Crystal record: InAgS (R-3m)

InAgS was modelled from InCuO (R-3m; itself made from Cu2O by substitution) by replacing O by S, then replacing Cu by Ag.

r2SCAN: meta-GGA DFT (VASP), gave the structure
PBEsol: plane-wave DFT (Quantum ESPRESSO), relaxed for itself
PET-OMat-S: machine-learned potential, relaxed for itself

Computing times, on virtual CPUs of a shared AMD EPYC server
Method | k-points | One run
r2SCAN (VASP) | 6×6×6 | not given
PBEsol (Quantum ESPRESSO) | 6×6×6 | 15 min on 8 CPUs
HSE06 (VASP) | 3×3×3 | not given
PET-OMat-S | n/a | under 1 s on 1 CPU
One run is the wall time to compute the 12-atom cell from scratch, at fixed geometry with those k-points, plus any analysis of its bands, orbitals and charges, which differs between methods.

A machine-learned potential finds that this structure, once disturbed, distorts and gains at least 138 meV per atom. In a related crystal, the density of states within 0.4 eV of E_F still moved on a denser k-mesh. The formation energy's elemental references include the S8 molecule. The density of states is a broadened average over interpolated bands, and can be 20% or more from the value at the Fermi level itself. A review of the runs doubts the density of states, as the average over energy may be far from the value at the Fermi level itself, and can even change the other way.

Property | r2SCAN | PBEsol | PET-OMat-S
Formation energy (eV/atom) | −0.077 | 0.007 | 0.002
Volume per atom (Å³) | 24.38 | 23.59 | 25.84
Bulk modulus (GPa) | n/a | n/a | 32
Density of states within 0.4 eV of E_F (states/eV per atom) | 0.16 | 0.20 | n/a

It has no band gap in r2SCAN.

At 0 K, PET-OMat-S finds it unstable, with imaginary vibration at the zone centre (down to 53i cm⁻¹).

The crystal is trigonal (R-3m). Its primitive cell in fractional coordinates:
a, b, c = 9.475, 9.475, 9.475 Å; α, β, γ = 38.23°, 38.23°, 38.23°
S 0.8928 0.8928 0.8928
S 0.5898 0.5898 0.5898
S 0.4102 0.4102 0.4102
S 0.1072 0.1072 0.1072
Ag 0.5 0 0
Ag 0 0.5 0
Ag 0 0 0.5
Ag 0.5 0.5 0.5
In 0 0 0
In 0 0.5 0.5
In 0.5 0 0.5
In 0.5 0.5 0